Relaxed structures: SrZnTeO5

In SrZnTeO5, every Te atom was replaced by S, Se or W. Each began in the structure of SrZnTeO5, and the atoms and the lattice relaxed within its symmetry.

SrZnTeO5 (C2/c), relaxed in r2SCAN+D3(BJ)-ATM:
{"group": "C2/c", "cell": {"a": 6.714, "b": 9.375, "c": 7.386, "beta": 112.61}, "sites": [["O", "4e", 0, 0.0665, 0.75], ["O", "8f", 0.0949, 0.19, 0.0862], ["O", "8f", 0.2049, 0.4459, 0.4257], ["Sr", "4e", 0, 0.335, 0.75], ["Te", "4a", 0, 0, 0], ["Zn", "4e", 0, 0.3098, 0.25]]}

SrZnTeO5 (C2/c), relaxed in HISS:
{"group": "C2/c", "cell": {"a": 6.822, "b": 9.343, "c": 7.388, "beta": 114.18}, "sites": [["O", "4e", 0, 0.0604, 0.75], ["O", "8f", 0.0907, 0.1893, 0.0849], ["O", "8f", 0.2103, 0.4479, 0.4146], ["Sr", "4e", 0, 0.3313, 0.75], ["Te", "4a", 0, 0, 0], ["Zn", "4e", 0, 0.3085, 0.25]]}

SrZnSO5 (C2/c), unstable to distortion according to a learned potential, relaxed in PBEsol:
{"group": "C2/c", "cell": {"a": 6.163, "b": 8.931, "c": 6.714, "beta": 108.71}, "sites": [["O", "4e", 0, 0.0629, 0.75], ["O", "8f", 0.0905, 0.1689, 0.0745], ["O", "8f", 0.223, 0.4435, 0.4466], ["S", "4a", 0, 0, 0], ["Sr", "4e", 0, 0.3387, 0.75], ["Zn", "4e", 0, 0.3098, 0.25]]}

SrZnSO5 (C2/c), unstable to distortion according to a learned potential, relaxed in r2SCAN:
{"group": "C2/c", "cell": {"a": 6.171, "b": 8.947, "c": 6.715, "beta": 108.43}, "sites": [["O", "4e", 0, 0.0624, 0.75], ["O", "8f", 0.09, 0.1676, 0.0751], ["O", "8f", 0.2242, 0.4425, 0.4471], ["S", "4a", 0, 0, 0], ["Sr", "4e", 0, 0.339, 0.75], ["Zn", "4e", 0, 0.3098, 0.25]]}

SrZnSO5 (C2/c), unstable to distortion according to a learned potential, relaxed in r2SCAN+D3(BJ)-ATM:
{"group": "C2/c", "cell": {"a": 6.132, "b": 8.927, "c": 6.685, "beta": 107.93}, "sites": [["O", "4e", 0, 0.0626, 0.75], ["O", "8f", 0.0903, 0.1676, 0.0749], ["O", "8f", 0.2233, 0.4423, 0.4494], ["S", "4a", 0, 0, 0], ["Sr", "4e", 0, 0.3395, 0.75], ["Zn", "4e", 0, 0.3107, 0.25]]}

SrZnSO5 (C2/c), unstable to distortion according to a learned potential, relaxed in HISS:
{"group": "C2/c", "cell": {"a": 6.185, "b": 8.897, "c": 6.643, "beta": 109.52}, "sites": [["O", "4e", 0, 0.0578, 0.75], ["O", "8f", 0.0882, 0.1669, 0.0749], ["O", "8f", 0.2302, 0.4441, 0.4403], ["S", "4a", 0, 0, 0], ["Sr", "4e", 0, 0.3358, 0.75], ["Zn", "4e", 0, 0.3088, 0.25]]}

SrZnSeO5 (C2/c), unstable to distortion according to a learned potential, relaxed in PBEsol:
{"group": "C2/c", "cell": {"a": 6.488, "b": 9.172, "c": 7.085, "beta": 111.82}, "sites": [["O", "4e", 0, 0.0657, 0.75], ["O", "8f", 0.0929, 0.1824, 0.079], ["O", "8f", 0.2129, 0.4453, 0.4321], ["Se", "4a", 0, 0, 0], ["Sr", "4e", 0, 0.3359, 0.75], ["Zn", "4e", 0, 0.307, 0.25]]}

SrZnSeO5 (C2/c), unstable to distortion according to a learned potential, relaxed in r2SCAN:
{"group": "C2/c", "cell": {"a": 6.459, "b": 9.182, "c": 7.056, "beta": 111.03}, "sites": [["O", "4e", 0, 0.0649, 0.75], ["O", "8f", 0.0926, 0.1803, 0.0797], ["O", "8f", 0.2144, 0.444, 0.4349], ["Se", "4a", 0, 0, 0], ["Sr", "4e", 0, 0.3367, 0.75], ["Zn", "4e", 0, 0.3081, 0.25]]}

SrZnSeO5 (C2/c), unstable to distortion according to a learned potential, relaxed in r2SCAN+D3(BJ)-ATM:
{"group": "C2/c", "cell": {"a": 6.406, "b": 9.16, "c": 7.022, "beta": 110.38}, "sites": [["O", "4e", 0, 0.0655, 0.75], ["O", "8f", 0.0931, 0.1802, 0.0795], ["O", "8f", 0.2133, 0.4435, 0.4382], ["Se", "4a", 0, 0, 0], ["Sr", "4e", 0, 0.3376, 0.75], ["Zn", "4e", 0, 0.3093, 0.25]]}

SrZnSeO5 (C2/c), unstable to distortion according to a learned potential, relaxed in HISS:
{"group": "C2/c", "cell": {"a": 6.5, "b": 9.121, "c": 7.005, "beta": 112.32}, "sites": [["O", "4e", 0, 0.0591, 0.75], ["O", "8f", 0.0897, 0.1789, 0.0791], ["O", "8f", 0.2206, 0.4458, 0.4264], ["Se", "4a", 0, 0, 0], ["Sr", "4e", 0, 0.3329, 0.75], ["Zn", "4e", 0, 0.3069, 0.25]]}

SrZnWO5 (C2/c), relaxed in PBEsol (doubtful: two programs disagree under PBEsol):
{"group": "C2/c", "cell": {"a": 6.839, "b": 9.265, "c": 7.469, "beta": 113.91}, "sites": [["O", "4e", 0, 0.0526, 0.75], ["O", "8f", 0.0915, 0.1939, 0.086], ["O", "8f", 0.2093, 0.4474, 0.4139], ["Sr", "4e", 0, 0.3286, 0.75], ["W", "4a", 0, 0, 0], ["Zn", "4e", 0, 0.3111, 0.25]]}

SrZnWO5 (C2/c), relaxed in r2SCAN (doubtful: two programs disagree under PBEsol):
{"group": "C2/c", "cell": {"a": 6.819, "b": 9.305, "c": 7.461, "beta": 113.39}, "sites": [["O", "4e", 0, 0.0536, 0.75], ["O", "8f", 0.0918, 0.1922, 0.0869], ["O", "8f", 0.2098, 0.4461, 0.4166], ["Sr", "4e", 0, 0.3298, 0.75], ["W", "4a", 0, 0, 0], ["Zn", "4e", 0, 0.3114, 0.25]]}

SrZnWO5 (C2/c), relaxed in r2SCAN+D3(BJ)-ATM:
{"group": "C2/c", "cell": {"a": 6.766, "b": 9.29, "c": 7.437, "beta": 112.95}, "sites": [["O", "4e", 0, 0.0547, 0.75], ["O", "8f", 0.0925, 0.192, 0.0872], ["O", "8f", 0.2086, 0.4459, 0.4194], ["Sr", "4e", 0, 0.3305, 0.75], ["W", "4a", 0, 0, 0], ["Zn", "4e", 0, 0.3121, 0.25]]}

SrZnWO5 (C2/c), relaxed in HISS:
{"group": "C2/c", "cell": {"a": 6.877, "b": 9.272, "c": 7.451, "beta": 114.41}, "sites": [["O", "4e", 0, 0.0514, 0.75], ["O", "8f", 0.089, 0.1919, 0.0851], ["O", "8f", 0.2134, 0.4473, 0.4103], ["Sr", "4e", 0, 0.328, 0.75], ["W", "4a", 0, 0, 0], ["Zn", "4e", 0, 0.3107, 0.25]]}

SrZnSeO5 (C2/c), held on the lattice of SrZnTeO5, relaxed in HSE06:
{"group": "C2/c", "cell": {"a": 6.873, "b": 9.398, "c": 7.452, "beta": 114.49}, "sites": [["O", "4e", 0, 0.0574, 0.75], ["O", "8f", 0.0818, 0.1805, 0.076], ["O", "8f", 0.2238, 0.4511, 0.4091], ["Se", "4a", 0, 0, 0], ["Sr", "4e", 0, 0.3264, 0.75], ["Zn", "4e", 0, 0.3026, 0.25]]}

SrZnSeO5 (C2/c), held on the lattice of SrZnTeO5, relaxed in PBEsol:
{"group": "C2/c", "cell": {"a": 6.801, "b": 9.384, "c": 7.453, "beta": 113.88}, "sites": [["O", "4e", 0, 0.0619, 0.75], ["O", "8f", 0.0851, 0.1833, 0.077], ["O", "8f", 0.2171, 0.45, 0.413], ["Se", "4a", 0, 0, 0], ["Sr", "4e", 0, 0.3289, 0.75], ["Zn", "4e", 0, 0.3033, 0.25]]}

SrZnSeO5 (C2/c), held on the lattice of SrZnTeO5, relaxed in r2SCAN:
{"group": "C2/c", "cell": {"a": 6.776, "b": 9.397, "c": 7.419, "beta": 113.22}, "sites": [["O", "4e", 0, 0.0611, 0.75], ["O", "8f", 0.0855, 0.1811, 0.0778], ["O", "8f", 0.2193, 0.4483, 0.4163], ["Se", "4a", 0, 0, 0], ["Sr", "4e", 0, 0.33, 0.75], ["Zn", "4e", 0, 0.3036, 0.25]]}

SrZnSeO5 (C2/c), held on the lattice of SrZnTeO5, relaxed in r2SCAN+D3(BJ)-ATM:
{"group": "C2/c", "cell": {"a": 6.714, "b": 9.376, "c": 7.386, "beta": 112.61}, "sites": [["O", "4e", 0, 0.0615, 0.75], ["O", "8f", 0.0862, 0.1809, 0.0776], ["O", "8f", 0.2182, 0.4478, 0.4195], ["Se", "4a", 0, 0, 0], ["Sr", "4e", 0, 0.3309, 0.75], ["Zn", "4e", 0, 0.3045, 0.25]]}

SrZnSeO5 (C2/c), held on the lattice of SrZnTeO5, relaxed in HISS:
{"group": "C2/c", "cell": {"a": 6.822, "b": 9.343, "c": 7.388, "beta": 114.19}, "sites": [["O", "4e", 0, 0.055, 0.75], ["O", "8f", 0.081, 0.1793, 0.076], ["O", "8f", 0.2257, 0.4505, 0.4095], ["Se", "4a", 0, 0, 0], ["Sr", "4e", 0, 0.326, 0.75], ["Zn", "4e", 0, 0.3033, 0.25]]}
